Relaxed structures: Ca2Rh3Zn

One point defect at a time was put into Ca2Rh3Zn: Ca-on-Zn antisite; Rh vacancy; Zn-on-Rh antisite. The perfect cell has 24 atoms. Its lattice was held, and the atoms relaxed.

Ca2Rh3Zn (R-3m), relaxed in r2SCAN+SOC:
{"group": "R-3m", "cell": {"a": 5.43, "c": 12.438}, "sites": [["Ca", "6c", 0, 0, 0.3749], ["Rh", "9d", 0, 0.5, 0.5], ["Zn", "3a", 0, 0, 0]]}

A neutral Ca-on-Zn antisite in Ca2Rh3Zn (R-3m), 24-atom cell, relaxed in r2SCAN:
{"group": "R-3m", "cell": {"a": 10.864, "c": 12.419}, "sites": [["Ca", "3a", 0, 0, 0], ["Ca", "6c", 0, 0, 0.3787], ["Ca", "18h", 0.0102, 0.5051, 0.375], ["Rh", "18g", 0, 0.2505, 0.5], ["Rh", "18h", 0.0849, 0.1698, 0.1741], ["Zn", "9e", 0, 0.5, 0]]}

A neutral Ca-on-Zn antisite in Ca2Rh3Zn (R-3m), 24-atom cell, relaxed in PBEsol:
{"group": "R-3m", "cell": {"a": 10.763, "c": 12.401}, "sites": [["Ca", "3a", 0, 0, 0], ["Ca", "6c", 0, 0, 0.3792], ["Ca", "18h", 0.0097, 0.5049, 0.3756], ["Rh", "18g", 0, 0.2507, 0.5], ["Rh", "18h", 0.0847, 0.1694, 0.1739], ["Zn", "9e", 0, 0.5, 0]]}

A neutral Ca-on-Zn antisite in Ca2Rh3Zn (R-3m), 24-atom cell, relaxed in r2SCAN+SOC:
{"group": "R-3m", "cell": {"a": 10.859, "c": 12.438}, "sites": [["Ca", "3a", 0, 0, 0], ["Ca", "6c", 0, 0, 0.3789], ["Ca", "18h", 0.0102, 0.5051, 0.3751], ["Rh", "18g", 0, 0.2506, 0.5], ["Rh", "18h", 0.0849, 0.1698, 0.1741], ["Zn", "9e", 0, 0.5, 0]]}

A neutral Rh vacancy in Ca2Rh3Zn (R-3m), 24-atom cell, relaxed in r2SCAN:
{"group": "C2/m", "cell": {"a": 10.387, "b": 10.864, "c": 7.515, "beta": 93.72}, "sites": [["Ca", "4i", 0.122, 0.5, 0.371], ["Ca", "4i", 0.1233, 0, 0.378], ["Ca", "8j", 0.1255, 0.2484, 0.1241], ["Rh", "2a", 0, 0, 0], ["Rh", "4f", 0.25, 0.25, 0.5], ["Rh", "8j", 0.128, 0.1242, 0.753], ["Rh", "8j", 0.1295, 0.3768, 0.7449], ["Zn", "4h", 0, 0.2491, 0.5], ["Zn", "4i", 0.2492, 0, 0.0066]]}

A neutral Rh vacancy in Ca2Rh3Zn (R-3m), 24-atom cell, relaxed in PBEsol:
{"group": "C2/m", "cell": {"a": 10.342, "b": 10.763, "c": 7.463, "beta": 93.29}, "sites": [["Ca", "4i", 0.1228, 0.5, 0.3724], ["Ca", "4i", 0.1239, 0, 0.3782], ["Ca", "8j", 0.1248, 0.2487, 0.1236], ["Rh", "2a", 0, 0, 0], ["Rh", "4f", 0.25, 0.25, 0.5], ["Rh", "8j", 0.1278, 0.1244, 0.753], ["Rh", "8j", 0.1291, 0.3767, 0.7454], ["Zn", "4h", 0, 0.2491, 0.5], ["Zn", "4i", 0.2497, 0, 0.0063]]}

A neutral Rh vacancy in Ca2Rh3Zn (R-3m), 24-atom cell, relaxed in r2SCAN+SOC:
{"group": "C2/m", "cell": {"a": 10.395, "b": 10.859, "c": 7.516, "beta": 93.62}, "sites": [["Ca", "4i", 0.1221, 0.5, 0.371], ["Ca", "4i", 0.1234, 0, 0.3782], ["Ca", "8j", 0.1254, 0.2485, 0.124], ["Rh", "2a", 0, 0, 0], ["Rh", "4f", 0.25, 0.25, 0.5], ["Rh", "8j", 0.1279, 0.1243, 0.753], ["Rh", "8j", 0.1295, 0.3769, 0.745], ["Zn", "4h", 0, 0.2493, 0.5], ["Zn", "4i", 0.2491, 0, 0.0067]]}

A neutral Zn-on-Rh antisite in Ca2Rh3Zn (R-3m), 24-atom cell, relaxed in r2SCAN:
{"group": "C2/m", "cell": {"a": 10.387, "b": 10.864, "c": 7.515, "beta": 93.72}, "sites": [["Ca", "4i", 0.1214, 0, 0.3742], ["Ca", "4i", 0.1275, 0.5, 0.3853], ["Ca", "8j", 0.1267, 0.2466, 0.1265], ["Rh", "2a", 0, 0, 0], ["Rh", "4f", 0.25, 0.25, 0.5], ["Rh", "8j", 0.1213, 0.3753, 0.7556], ["Rh", "8j", 0.1271, 0.1238, 0.75], ["Zn", "2b", 0, 0.5, 0], ["Zn", "4h", 0, 0.2494, 0.5], ["Zn", "4i", 0.2472, 0, 0.0022]]}

A neutral Zn-on-Rh antisite in Ca2Rh3Zn (R-3m), 24-atom cell, relaxed in PBEsol:
{"group": "C2/m", "cell": {"a": 10.342, "b": 10.763, "c": 7.463, "beta": 93.29}, "sites": [["Ca", "4i", 0.1223, 0, 0.3751], ["Ca", "4i", 0.1275, 0.5, 0.3848], ["Ca", "8j", 0.126, 0.2466, 0.1259], ["Rh", "2a", 0, 0, 0], ["Rh", "4f", 0.25, 0.25, 0.5], ["Rh", "8j", 0.1221, 0.3752, 0.7546], ["Rh", "8j", 0.127, 0.1239, 0.7501], ["Zn", "2b", 0, 0.5, 0], ["Zn", "4h", 0, 0.2493, 0.5], ["Zn", "4i", 0.2475, 0, 0.0023]]}

A neutral Zn-on-Rh antisite in Ca2Rh3Zn (R-3m), 24-atom cell, relaxed in r2SCAN+SOC:
{"group": "C2/m", "cell": {"a": 10.395, "b": 10.859, "c": 7.516, "beta": 93.62}, "sites": [["Ca", "4i", 0.1216, 0, 0.3744], ["Ca", "4i", 0.1274, 0.5, 0.3851], ["Ca", "8j", 0.1266, 0.2466, 0.1264], ["Rh", "2a", 0, 0, 0], ["Rh", "4f", 0.25, 0.25, 0.5], ["Rh", "8j", 0.1214, 0.3753, 0.7555], ["Rh", "8j", 0.1271, 0.1239, 0.75], ["Zn", "2b", 0, 0.5, 0], ["Zn", "4h", 0, 0.2495, 0.5], ["Zn", "4i", 0.2472, 0, 0.0022]]}
